Relaxed structures: Hg3As2I2

Hydrostatic pressure was applied to Hg3As2I2. The atoms and the lattice relaxed at each pressure.

Hg3As2I2 (C2/m), relaxed in r2SCAN+D3(BJ) (our DFT code):
{"group": "C2/m", "cell": {"a": 12.848, "b": 3.995, "c": 8.648, "beta": 100.41}, "sites": [["As", "4i", 0.186, 0.5, 0.979], ["Hg", "2a", 0, 0, 0], ["Hg", "4i", 0.172, 0.5, 0.6843], ["I", "4i", 0.1173, 0.5, 0.3643]]}

Hg3As2I2 (C2/m), relaxed in rVV10 (our DFT code):
{"group": "C2/m", "cell": {"a": 13.089, "b": 4.049, "c": 8.791, "beta": 100.74}, "sites": [["As", "4i", 0.1855, 0.5, 0.9787], ["Hg", "2a", 0, 0, 0], ["Hg", "4i", 0.1708, 0.5, 0.6811], ["I", "4i", 0.1154, 0.5, 0.3587]]}

Hg3As2I2 (C2/m), relaxed in vdW-DF2 (VASP):
{"group": "C2/m", "cell": {"a": 14.222, "b": 4.169, "c": 9.076, "beta": 101.33}, "sites": [["As", "4i", 0.1898, 0.5, 0.9786], ["Hg", "2a", 0, 0, 0], ["Hg", "4i", 0.1704, 0.5, 0.6813], ["I", "4i", 0.1155, 0.5, 0.3626]]}

Hg3As2I2 (C2/m), relaxed in r2SCAN+D3(BJ)+SOC (our DFT code):
{"group": "C2/m", "cell": {"a": 12.796, "b": 3.99, "c": 8.629, "beta": 100.32}, "sites": [["As", "4i", 0.1855, 0.5, 0.9788], ["Hg", "2a", 0, 0, 0], ["Hg", "4i", 0.1712, 0.5, 0.6844], ["I", "4i", 0.1174, 0.5, 0.3649]]}

Hg3As2I2 (C2/m), relaxed in HSE06+D3(BJ) (our DFT code):
{"group": "C2/m", "cell": {"a": 12.541, "b": 3.941, "c": 8.525, "beta": 99.55}, "sites": [["As", "4i", 0.1845, 0.5, 0.9812], ["Hg", "2a", 0, 0, 0], ["Hg", "4i", 0.1697, 0.5, 0.6835], ["I", "4i", 0.1175, 0.5, 0.3621]]}

Hg3As2I2 (C2/m), relaxed in LDA (CP2K):
{"group": "C2/m", "cell": {"a": 12.189, "b": 3.957, "c": 8.56, "beta": 99.23}, "sites": [["As", "4i", 0.1818, 0.5, 0.9805], ["Hg", "2a", 0, 0, 0], ["Hg", "4i", 0.1775, 0.5, 0.6846], ["I", "4i", 0.1181, 0.5, 0.3596]]}

Hg3As2I2 (C2/m), at 1 GPa, relaxed in r2SCAN+D3(BJ) (our DFT code):
{"group": "C2/m", "cell": {"a": 12.585, "b": 3.955, "c": 8.589, "beta": 100.28}, "sites": [["As", "4i", 0.1844, 0.5, 0.9797], ["Hg", "2a", 0, 0, 0], ["Hg", "4i", 0.1701, 0.5, 0.6839], ["I", "4i", 0.1166, 0.5, 0.362]]}

Hg3As2I2 (C2/m), at 1 GPa, relaxed in rVV10 (our DFT code):
{"group": "C2/m", "cell": {"a": 12.853, "b": 4.0, "c": 8.728, "beta": 100.63}, "sites": [["As", "4i", 0.1841, 0.5, 0.9793], ["Hg", "2a", 0, 0, 0], ["Hg", "4i", 0.1691, 0.5, 0.6806], ["I", "4i", 0.1147, 0.5, 0.3565]]}

Hg3As2I2 (C2/m), at 1 GPa, relaxed in vdW-DF2 (VASP):
{"group": "C2/m", "cell": {"a": 13.757, "b": 4.111, "c": 8.993, "beta": 101.28}, "sites": [["As", "4i", 0.1878, 0.5, 0.9789], ["Hg", "2a", 0, 0, 0], ["Hg", "4i", 0.168, 0.5, 0.6802], ["I", "4i", 0.1139, 0.5, 0.3589]]}

Hg3As2I2 (C2/m), at 1 GPa, relaxed in r2SCAN+D3(BJ)+SOC (our DFT code):
{"group": "C2/m", "cell": {"a": 12.526, "b": 3.949, "c": 8.569, "beta": 100.1}, "sites": [["As", "4i", 0.1838, 0.5, 0.9795], ["Hg", "2a", 0, 0, 0], ["Hg", "4i", 0.1693, 0.5, 0.684], ["I", "4i", 0.1168, 0.5, 0.3627]]}

Hg3As2I2 (C2/m), at 1 GPa, relaxed in HSE06+D3(BJ) (our DFT code):
{"group": "C2/m", "cell": {"a": 12.329, "b": 3.904, "c": 8.47, "beta": 99.46}, "sites": [["As", "4i", 0.1832, 0.5, 0.9817], ["Hg", "2a", 0, 0, 0], ["Hg", "4i", 0.1681, 0.5, 0.683], ["I", "4i", 0.117, 0.5, 0.3598]]}

Hg3As2I2 (C2/m), at 1 GPa, relaxed in LDA (CP2K):
{"group": "C2/m", "cell": {"a": 12.028, "b": 3.911, "c": 8.507, "beta": 99.29}, "sites": [["As", "4i", 0.1803, 0.5, 0.9811], ["Hg", "2a", 0, 0, 0], ["Hg", "4i", 0.1743, 0.5, 0.6837], ["I", "4i", 0.1172, 0.5, 0.3571]]}

Hg3As2I2 (C2/m), at 2 GPa, relaxed in r2SCAN+D3(BJ) (our DFT code):
{"group": "C2/m", "cell": {"a": 12.391, "b": 3.918, "c": 8.537, "beta": 100.12}, "sites": [["As", "4i", 0.1831, 0.5, 0.9804], ["Hg", "2a", 0, 0, 0], ["Hg", "4i", 0.1688, 0.5, 0.6836], ["I", "4i", 0.1162, 0.5, 0.3604]]}

Hg3As2I2 (C2/m), at 2 GPa, relaxed in rVV10 (our DFT code):
{"group": "C2/m", "cell": {"a": 12.674, "b": 3.956, "c": 8.676, "beta": 100.57}, "sites": [["As", "4i", 0.1829, 0.5, 0.9796], ["Hg", "2a", 0, 0, 0], ["Hg", "4i", 0.168, 0.5, 0.68], ["I", "4i", 0.1141, 0.5, 0.3546]]}

Hg3As2I2 (C2/m), at 2 GPa, relaxed in vdW-DF2 (VASP):
{"group": "C2/m", "cell": {"a": 13.458, "b": 4.06, "c": 8.921, "beta": 101.13}, "sites": [["As", "4i", 0.1863, 0.5, 0.9794], ["Hg", "2a", 0, 0, 0], ["Hg", "4i", 0.1666, 0.5, 0.6796], ["I", "4i", 0.1132, 0.5, 0.3564]]}

Hg3As2I2 (C2/m), at 2 GPa, relaxed in r2SCAN+D3(BJ)+SOC (our DFT code):
{"group": "C2/m", "cell": {"a": 12.328, "b": 3.912, "c": 8.519, "beta": 99.92}, "sites": [["As", "4i", 0.1824, 0.5, 0.9801], ["Hg", "2a", 0, 0, 0], ["Hg", "4i", 0.168, 0.5, 0.6838], ["I", "4i", 0.1166, 0.5, 0.3611]]}

Hg3As2I2 (C2/m), at 2 GPa, relaxed in HSE06+D3(BJ) (our DFT code):
{"group": "C2/m", "cell": {"a": 12.168, "b": 3.879, "c": 8.414, "beta": 99.21}, "sites": [["As", "4i", 0.1824, 0.5, 0.9828], ["Hg", "2a", 0, 0, 0], ["Hg", "4i", 0.1666, 0.5, 0.6831], ["I", "4i", 0.1171, 0.5, 0.3588]]}

Hg3As2I2 (C2/m), at 2 GPa, relaxed in LDA (CP2K):
{"group": "C2/m", "cell": {"a": 11.902, "b": 3.847, "c": 8.483, "beta": 99.66}, "sites": [["As", "4i", 0.1784, 0.5, 0.9797], ["Hg", "2a", 0, 0, 0], ["Hg", "4i", 0.172, 0.5, 0.6813], ["I", "4i", 0.1158, 0.5, 0.3529]]}

Hg3As2I2 (C2/m), at 3 GPa, relaxed in r2SCAN+D3(BJ) (our DFT code):
{"group": "C2/m", "cell": {"a": 12.248, "b": 3.859, "c": 8.508, "beta": 100.21}, "sites": [["As", "4i", 0.1812, 0.5, 0.9795], ["Hg", "2a", 0, 0, 0], ["Hg", "4i", 0.1679, 0.5, 0.682], ["I", "4i", 0.1154, 0.5, 0.3574]]}

Hg3As2I2 (C2/m), at 3 GPa, relaxed in rVV10 (our DFT code):
{"group": "C2/m", "cell": {"a": 12.538, "b": 3.899, "c": 8.642, "beta": 100.64}, "sites": [["As", "4i", 0.1814, 0.5, 0.9789], ["Hg", "2a", 0, 0, 0], ["Hg", "4i", 0.1673, 0.5, 0.6787], ["I", "4i", 0.1133, 0.5, 0.3521]]}

Hg3As2I2 (C2/m), at 3 GPa, relaxed in vdW-DF2 (VASP):
{"group": "C2/m", "cell": {"a": 13.235, "b": 4.015, "c": 8.86, "beta": 101.0}, "sites": [["As", "4i", 0.1852, 0.5, 0.9797], ["Hg", "2a", 0, 0, 0], ["Hg", "4i", 0.1658, 0.5, 0.6791], ["I", "4i", 0.1128, 0.5, 0.3546]]}

Hg3As2I2 (C2/m), at 3 GPa, relaxed in r2SCAN+D3(BJ)+SOC (our DFT code):
{"group": "C2/m", "cell": {"a": 12.172, "b": 3.875, "c": 8.477, "beta": 99.78}, "sites": [["As", "4i", 0.181, 0.5, 0.9804], ["Hg", "2a", 0, 0, 0], ["Hg", "4i", 0.167, 0.5, 0.6834], ["I", "4i", 0.1163, 0.5, 0.3596]]}

Hg3As2I2 (C2/m), at 3 GPa, relaxed in HSE06+D3(BJ) (our DFT code):
{"group": "C2/m", "cell": {"a": 12.031, "b": 3.86, "c": 8.362, "beta": 98.9}, "sites": [["As", "4i", 0.1819, 0.5, 0.9841], ["Hg", "2a", 0, 0, 0], ["Hg", "4i", 0.1651, 0.5, 0.6834], ["I", "4i", 0.1174, 0.5, 0.3582]]}

Hg3As2I2 (C2/m), at 3 GPa, relaxed in LDA (CP2K):
{"group": "C2/m", "cell": {"a": 11.808, "b": 3.803, "c": 8.452, "beta": 99.84}, "sites": [["As", "4i", 0.1776, 0.5, 0.9792], ["Hg", "2a", 0, 0, 0], ["Hg", "4i", 0.1704, 0.5, 0.6799], ["I", "4i", 0.115, 0.5, 0.3503]]}
